Relaxed structures: KZrF5

Films of KZrF5 were cut with (001) or (100) faces. Each has the bulk's composition, and bare surfaces. Indices refer to the conventional cell of the ordered crystal (Immm). The in-plane lattice was held at the bulk's, and all atoms relaxed.

The (001) surface of KZrF5 (Immm), 9.1 Å film, relaxed in r2SCAN+D3(BJ)-ATM:
14
Lattice="4.1836 0 0 0 7.3682 0 0 0 21.4873" pbc="T T F"
F 0 0 6.48
Zr 0 0 8.406
F 0 2.009 8.439
F 0 5.359 8.439
F 2.092 0 8.455
K 2.092 3.684 8.567
F 0 0 10.4
F 2.092 3.684 11.087
K 0 0 12.92
F 2.092 1.675 13.049
F 0 3.684 13.032
F 2.092 5.694 13.049
Zr 2.092 3.684 13.081
F 2.092 3.684 15.007

The (100) surface of KZrF5 (Immm), 10.4 Å film, relaxed in HSE06:
35
Lattice="7.5495 0 0 0 9.1522 0 0 0 21.3515" pbc="T T F"
F 3.775 1.692 5.584
F 3.775 7.46 5.584
Zr 3.775 0 6.501
F 0 4.576 6.581
K 3.775 4.576 6.594
F 1.856 0 6.814
F 5.693 0 6.814
Zr 0 4.576 8.528
F 2.037 4.576 8.533
F 5.512 4.576 8.533
F 3.775 0 8.573
K 0 0 8.677
F 0 2.6 8.684
F 0 6.552 8.684
F 1.799 0 10.676
Zr 3.775 0 10.676
F 5.751 0 10.676
F 3.775 1.963 10.676
F 0 4.576 10.676
K 3.775 4.576 10.676
F 3.775 7.189 10.676
K 0 0 12.675
F 0 2.6 12.668
F 0 6.552 12.668
F 3.775 0 12.778
Zr 0 4.576 12.823
F 2.037 4.576 12.818
F 5.512 4.576 12.818
F 1.856 0 14.538
F 5.693 0 14.538
F 0 4.576 14.77
K 3.775 4.576 14.758
Zr 3.775 0 14.85
F 3.775 1.692 15.768
F 3.775 7.46 15.768

The (100) surface of KZrF5 (Immm), 10.4 Å film, relaxed in PBEsol:
35
Lattice="7.4553 0 0 0 9.1034 0 0 0 21.3515" pbc="T T F"
F 3.728 1.689 5.577
F 3.728 7.414 5.577
Zr 3.728 0 6.504
F 0 4.552 6.584
K 3.728 4.552 6.615
F 1.808 0 6.829
F 5.647 0 6.829
Zr 0 4.552 8.533
F 2.039 4.552 8.539
F 5.417 4.552 8.539
F 3.728 0 8.577
K 0 0 8.693
F 0 2.575 8.694
F 0 6.528 8.694
F 1.749 0 10.676
Zr 3.728 0 10.676
F 5.706 0 10.676
F 3.728 1.965 10.676
F 0 4.552 10.676
K 3.728 4.552 10.676
F 3.728 7.139 10.676
K 0 0 12.659
F 0 2.575 12.657
F 0 6.528 12.657
F 3.728 0 12.774
Zr 0 4.552 12.819
F 2.039 4.552 12.812
F 5.417 4.552 12.812
F 1.808 0 14.523
F 5.647 0 14.523
K 3.728 4.552 14.736
Zr 3.728 0 14.847
F 0 4.552 14.768
F 3.728 1.689 15.774
F 3.728 7.414 15.774

The (100) surface of KZrF5 (Immm), 10.4 Å film, relaxed in r2SCAN:
35
Lattice="7.4215 0 0 0 9.1159 0 0 0 21.3515" pbc="T T F"
F 3.711 1.702 5.576
F 3.711 7.414 5.576
Zr 3.711 0 6.492
F 0 4.558 6.573
K 3.711 4.558 6.562
F 1.785 0 6.801
F 5.637 0 6.801
Zr 0 4.558 8.529
F 2.041 4.558 8.533
F 5.381 4.558 8.533
F 3.711 0 8.57
K 0 0 8.688
F 0 2.577 8.694
F 0 6.539 8.694
F 1.729 0 10.676
Zr 3.711 0 10.676
F 5.692 0 10.676
F 3.711 1.969 10.676
F 0 4.558 10.676
K 3.711 4.558 10.676
F 3.711 7.147 10.676
K 0 0 12.664
F 0 2.577 12.658
F 0 6.539 12.658
F 3.711 0 12.782
Zr 0 4.558 12.823
F 2.041 4.558 12.819
F 5.381 4.558 12.819
F 1.785 0 14.55
F 5.637 0 14.55
F 0 4.558 14.778
K 3.711 4.558 14.79
Zr 3.711 0 14.859
F 3.711 1.702 15.775
F 3.711 7.414 15.775

The (100) surface of KZrF5 (Immm), 10.4 Å film, relaxed in r2SCAN+D3(BJ)-ATM:
35
Lattice="7.3682 0 0 0 9.0819 0 0 0 21.3515" pbc="T T F"
F 3.684 1.705 5.581
F 3.684 7.377 5.581
Zr 3.684 0 6.493
F 0 4.541 6.574
K 3.684 4.541 6.55
F 1.758 0 6.797
F 5.61 0 6.797
Zr 0 4.541 8.53
F 2.038 4.541 8.532
F 5.33 4.541 8.532
F 3.684 0 8.569
K 0 0 8.692
F 0 2.561 8.701
F 0 6.52 8.701
F 1.705 0 10.676
Zr 3.684 0 10.676
F 5.664 0 10.676
F 3.684 1.967 10.676
F 0 4.541 10.676
K 3.684 4.541 10.676
F 3.684 7.115 10.676
K 0 0 12.659
F 0 2.561 12.651
F 0 6.52 12.651
F 3.684 0 12.782
Zr 0 4.541 12.821
F 2.038 4.541 12.819
F 5.33 4.541 12.819
F 1.758 0 14.555
F 5.61 0 14.555
F 0 4.541 14.777
K 3.684 4.541 14.801
Zr 3.684 0 14.858
F 3.684 1.705 15.77
F 3.684 7.377 15.77
